Relaxed structures: Cu3Si

In Cu3Si, every Cu atom was replaced by Zn, Ag or Au. Each began in the structure of Cu3Si, and the atoms and the lattice relaxed within its symmetry.

Cu3Si (P63/mmc), relaxed in LDA (VASP):
{"group": "P6_3/mmc", "cell": {"a": 5.079, "c": 4.034}, "sites": [["Cu", "6h", 0.1674, 0.3348, 0.75], ["Si", "2c", "1/3", "2/3", 0.25]]}

Cu3Si (P63/mmc), relaxed in r2SCAN+SOC (our DFT code):
{"group": "P6_3/mmc", "cell": {"a": 5.138, "c": 4.078}, "sites": [["Cu", "6h", 0.1679, 0.3359, 0.75], ["Si", "2c", "1/3", "2/3", 0.25]]}

Cu3Si (P63/mmc), relaxed in r2SCAN-L (VASP):
{"group": "P6_3/mmc", "cell": {"a": 5.184, "c": 4.103}, "sites": [["Cu", "6h", 0.1679, 0.3359, 0.75], ["Si", "2c", "1/3", "2/3", 0.25]]}

Cu3Si (P63/mmc), relaxed in HSE06 (our DFT code):
{"group": "P6_3/mmc", "cell": {"a": 5.203, "c": 4.11}, "sites": [["Cu", "6h", 0.1683, 0.3366, 0.75], ["Si", "2c", "1/3", "2/3", 0.25]]}

Cu3Si (P63/mmc), relaxed in HSE12s (our DFT code):
{"group": "P6_3/mmc", "cell": {"a": 5.218, "c": 4.122}, "sites": [["Cu", "6h", 0.1684, 0.3368, 0.75], ["Si", "2c", "1/3", "2/3", 0.25]]}

Zn3Si (P63/mmc), unstable to distortion according to a learned potential, relaxed in PBEsol (our DFT code):
{"group": "P6_3/mmc", "cell": {"a": 5.331, "c": 4.79}, "sites": [["Si", "2c", "1/3", "2/3", 0.25], ["Zn", "6h", 0.1672, 0.3344, 0.75]]}

Zn3Si (P63/mmc), unstable to distortion according to a learned potential, relaxed in LDA (VASP):
{"group": "P6_3/mmc", "cell": {"a": 5.272, "c": 4.766}, "sites": [["Si", "2c", "1/3", "2/3", 0.25], ["Zn", "6h", 0.167, 0.3339, 0.75]]}

Zn3Si (P63/mmc), unstable to distortion according to a learned potential, relaxed in r2SCAN+SOC (our DFT code):
{"group": "P6_3/mmc", "cell": {"a": 5.322, "c": 4.879}, "sites": [["Si", "2c", "1/3", "2/3", 0.25], ["Zn", "6h", 0.1671, 0.3342, 0.75]]}

Zn3Si (P63/mmc), unstable to distortion according to a learned potential, relaxed in r2SCAN-L (VASP) (doubtful: it relaxed to a cell whose proportions differ from the given one's by over 8%):
{"group": "P6_3/mmc", "cell": {"a": 5.187, "c": 5.444}, "sites": [["Si", "2c", "1/3", "2/3", 0.25], ["Zn", "6h", 0.1667, 0.3334, 0.75]]}

Zn3Si (P63/mmc), unstable to distortion according to a learned potential, relaxed in HSE06 (our DFT code):
{"group": "P6_3/mmc", "cell": {"a": 5.29, "c": 5.213}, "sites": [["Si", "2c", "1/3", "2/3", 0.25], ["Zn", "6h", 0.1674, 0.3347, 0.75]]}

Zn3Si (P63/mmc), unstable to distortion according to a learned potential, relaxed in HSE12s (our DFT code):
{"group": "P6_3/mmc", "cell": {"a": 5.317, "c": 5.201}, "sites": [["Si", "2c", "1/3", "2/3", 0.25], ["Zn", "6h", 0.1675, 0.335, 0.75]]}

Ag3Si (P63/mmc), unstable to distortion according to a learned potential, relaxed in r2SCAN (our DFT code):
{"group": "P6_3/mmc", "cell": {"a": 5.8, "c": 4.579}, "sites": [["Ag", "6h", 0.1692, 0.3385, 0.75], ["Si", "2c", "1/3", "2/3", 0.25]]}

Ag3Si (P63/mmc), unstable to distortion according to a learned potential, relaxed in PBEsol (our DFT code):
{"group": "P6_3/mmc", "cell": {"a": 5.726, "c": 4.542}, "sites": [["Ag", "6h", 0.1692, 0.3383, 0.75], ["Si", "2c", "1/3", "2/3", 0.25]]}

Ag3Si (P63/mmc), unstable to distortion according to a learned potential, relaxed in r2SCAN+SOC (our DFT code):
{"group": "P6_3/mmc", "cell": {"a": 5.8, "c": 4.574}, "sites": [["Ag", "6h", 0.1692, 0.3385, 0.75], ["Si", "2c", "1/3", "2/3", 0.25]]}

Ag3Si (P63/mmc), unstable to distortion according to a learned potential, relaxed in r2SCAN-L (VASP):
{"group": "P6_3/mmc", "cell": {"a": 5.843, "c": 4.621}, "sites": [["Ag", "6h", 0.169, 0.3381, 0.75], ["Si", "2c", "1/3", "2/3", 0.25]]}

Ag3Si (P63/mmc), unstable to distortion according to a learned potential, relaxed in HSE06 (our DFT code):
{"group": "P6_3/mmc", "cell": {"a": 5.812, "c": 4.619}, "sites": [["Ag", "6h", 0.1694, 0.3388, 0.75], ["Si", "2c", "1/3", "2/3", 0.25]]}

Ag3Si (P63/mmc), unstable to distortion according to a learned potential, relaxed in HSE12s (our DFT code):
{"group": "P6_3/mmc", "cell": {"a": 5.82, "c": 4.634}, "sites": [["Ag", "6h", 0.1693, 0.3386, 0.75], ["Si", "2c", "1/3", "2/3", 0.25]]}

Au3Si (P63/mmc), unstable to distortion according to a learned potential, relaxed in r2SCAN (our DFT code) (doubtful):
{"group": "P6_3/mmc", "cell": {"a": 5.527, "c": 5.25}, "sites": [["Au", "6h", 0.1671, 0.3342, 0.75], ["Si", "2c", "1/3", "2/3", 0.25]]}

Au3Si (P63/mmc), unstable to distortion according to a learned potential, relaxed in PBEsol (our DFT code):
{"group": "P6_3/mmc", "cell": {"a": 5.547, "c": 5.023}, "sites": [["Au", "6h", 0.1673, 0.3345, 0.75], ["Si", "2c", "1/3", "2/3", 0.25]]}

Au3Si (P63/mmc), unstable to distortion according to a learned potential, relaxed in r2SCAN+SOC (our DFT code):
{"group": "P6_3/mmc", "cell": {"a": 5.494, "c": 5.282}, "sites": [["Au", "6h", 0.167, 0.334, 0.75], ["Si", "2c", "1/3", "2/3", 0.25]]}

Au3Si (P63/mmc), unstable to distortion according to a learned potential, relaxed in r2SCAN-L (VASP):
{"group": "P6_3/mmc", "cell": {"a": 5.606, "c": 5.244}, "sites": [["Au", "6h", 0.1671, 0.3343, 0.75], ["Si", "2c", "1/3", "2/3", 0.25]]}

Au3Si (P63/mmc), unstable to distortion according to a learned potential, relaxed in HSE06 (our DFT code):
{"group": "P6_3/mmc", "cell": {"a": 5.619, "c": 5.005}, "sites": [["Au", "6h", 0.1676, 0.3351, 0.75], ["Si", "2c", "1/3", "2/3", 0.25]]}

Au3Si (P63/mmc), unstable to distortion according to a learned potential, relaxed in HSE12s (our DFT code):
{"group": "P6_3/mmc", "cell": {"a": 5.639, "c": 4.971}, "sites": [["Au", "6h", 0.1677, 0.3353, 0.75], ["Si", "2c", "1/3", "2/3", 0.25]]}

Zn3Si (P63/mmc), held on the lattice of Cu3Si, relaxed in r2SCAN (our DFT code):
{"group": "P6_3/mmc", "cell": {"a": 5.139, "c": 4.077}, "sites": [["Si", "2c", "1/3", "2/3", 0.25], ["Zn", "6h", 0.1661, 0.3322, 0.75]]}

Zn3Si (P63/mmc), held on the lattice of Cu3Si, relaxed in PBEsol (our DFT code):
{"group": "P6_3/mmc", "cell": {"a": 5.122, "c": 4.069}, "sites": [["Si", "2c", "1/3", "2/3", 0.25], ["Zn", "6h", 0.166, 0.332, 0.75]]}

Zn3Si (P63/mmc), held on the lattice of Cu3Si, relaxed in r2SCAN+SOC (our DFT code):
{"group": "P6_3/mmc", "cell": {"a": 5.138, "c": 4.078}, "sites": [["Si", "2c", "1/3", "2/3", 0.25], ["Zn", "6h", 0.1661, 0.3322, 0.75]]}

Zn3Si (P63/mmc), held on the lattice of Cu3Si, relaxed in r2SCAN-L (VASP):
{"group": "P6_3/mmc", "cell": {"a": 5.184, "c": 4.103}, "sites": [["Si", "2c", "1/3", "2/3", 0.25], ["Zn", "6h", 0.1661, 0.3323, 0.75]]}

Zn3Si (P63/mmc), held on the lattice of Cu3Si, relaxed in HSE06 (our DFT code):
{"group": "P6_3/mmc", "cell": {"a": 5.202, "c": 4.111}, "sites": [["Si", "2c", "1/3", "2/3", 0.25], ["Zn", "6h", 0.166, 0.3321, 0.75]]}

Zn3Si (P63/mmc), held on the lattice of Cu3Si, relaxed in HSE12s (our DFT code):
{"group": "P6_3/mmc", "cell": {"a": 5.218, "c": 4.123}, "sites": [["Si", "2c", "1/3", "2/3", 0.25], ["Zn", "6h", 0.1661, 0.3322, 0.75]]}
